Relaxed structures: Ga2AlP2As

One point defect at a time was put into Ga2AlP2As: Al vacancy (next to 1 As and 3 P); P-on-As antisite (next to 1 Al and 3 Ga). The perfect cell has 36 atoms. Its lattice was held, and the atoms relaxed.

A neutral Al vacancy (next to 1 As and 3 P) in Ga2AlP2As (P3m1), 36-atom cell, spin-polarized, relaxed in r2SCAN (VASP):
{"group": "P31m", "cell": {"a": 6.769, "c": 19.147}, "sites": [["Al", "2b", "1/3", "2/3", 0.8329], ["Al", "3c", 0, 0.6684, 0.6706], ["As", "1a", 0, 0, 0.9459], ["As", "2b", "1/3", "2/3", 0.9614], ["As", "3c", 0, 0.3337, 0.6239], ["Ga", "1a", 0, 0, 0.3316], ["Ga", "2b", "1/3", "2/3", 0.3318], ["Ga", "3c", 0, 0.3203, 0.0038], ["Ga", "3c", 0, 0.3336, 0.4958], ["Ga", "3c", 0, 0.6665, 0.1677], ["P", "1a", 0, 0, 0.4555], ["P", "2b", "1/3", "2/3", 0.4555], ["P", "3c", 0, 0.3319, 0.1277], ["P", "3c", 0, 0.6597, 0.7927], ["P", "3c", 0, 0.6663, 0.2917]]}

A neutral Al vacancy (next to 1 As and 3 P) in Ga2AlP2As (P3m1), 36-atom cell, spin-polarized, relaxed in PBEsol (VASP) (doubtful):
{"group": "P31m", "cell": {"a": 6.762, "c": 19.123}, "sites": [["Al", "2b", "1/3", "2/3", 0.8289], ["Al", "3c", 0, 0.67, 0.6754], ["As", "1a", 0, 0, 0.9375], ["As", "2b", "1/3", "2/3", 0.9588], ["As", "3c", 0, 0.3344, 0.6256], ["Ga", "1a", 0, 0, 0.3316], ["Ga", "2b", "1/3", "2/3", 0.3318], ["Ga", "3c", 0, 0.3182, 0.0013], ["Ga", "3c", 0, 0.3341, 0.497], ["Ga", "3c", 0, 0.6662, 0.1664], ["P", "1a", 0, 0, 0.4562], ["P", "2b", "1/3", "2/3", 0.4559], ["P", "3c", 0, 0.3308, 0.1258], ["P", "3c", 0, 0.6661, 0.291], ["P", "3c", 0, 0.6877, 0.7981]]}

A neutral P-on-As antisite (next to 1 Al and 3 Ga) in Ga2AlP2As (P3m1), 36-atom cell, relaxed in r2SCAN (VASP):
{"group": "P31m", "cell": {"a": 6.769, "c": 19.147}, "sites": [["Al", "1a", 0, 0, 0.8353], ["Al", "2b", "1/3", "2/3", 0.8322], ["Al", "3c", 0, 0.6676, 0.6687], ["As", "2b", "1/3", "2/3", 0.9601], ["As", "3c", 0, 0.3339, 0.6233], ["Ga", "1a", 0, 0, 0.3312], ["Ga", "2b", "1/3", "2/3", 0.3314], ["Ga", "3c", 0, 0.3252, 0.0041], ["Ga", "3c", 0, 0.3334, 0.495], ["Ga", "3c", 0, 0.6664, 0.1676], ["P", "1a", 0, 0, 0.4549], ["P", "1a", 0, 0, 0.9601], ["P", "2b", "1/3", "2/3", 0.455], ["P", "3c", 0, 0.3323, 0.1274], ["P", "3c", 0, 0.6663, 0.2912], ["P", "3c", 0, 0.6681, 0.7928]]}

A neutral P-on-As antisite (next to 1 Al and 3 Ga) in Ga2AlP2As (P3m1), 36-atom cell, relaxed in PBEsol (VASP):
{"group": "P31m", "cell": {"a": 6.762, "c": 19.123}, "sites": [["Al", "1a", 0, 0, 0.8358], ["Al", "2b", "1/3", "2/3", 0.8323], ["Al", "3c", 0, 0.6678, 0.6689], ["As", "2b", "1/3", "2/3", 0.9604], ["As", "3c", 0, 0.3341, 0.6229], ["Ga", "1a", 0, 0, 0.3311], ["Ga", "2b", "1/3", "2/3", 0.3313], ["Ga", "3c", 0, 0.3251, 0.0044], ["Ga", "3c", 0, 0.3334, 0.4946], ["Ga", "3c", 0, 0.6664, 0.1676], ["P", "1a", 0, 0, 0.4547], ["P", "1a", 0, 0, 0.9607], ["P", "2b", "1/3", "2/3", 0.4548], ["P", "3c", 0, 0.3323, 0.1276], ["P", "3c", 0, 0.6663, 0.2912], ["P", "3c", 0, 0.6684, 0.7931]]}
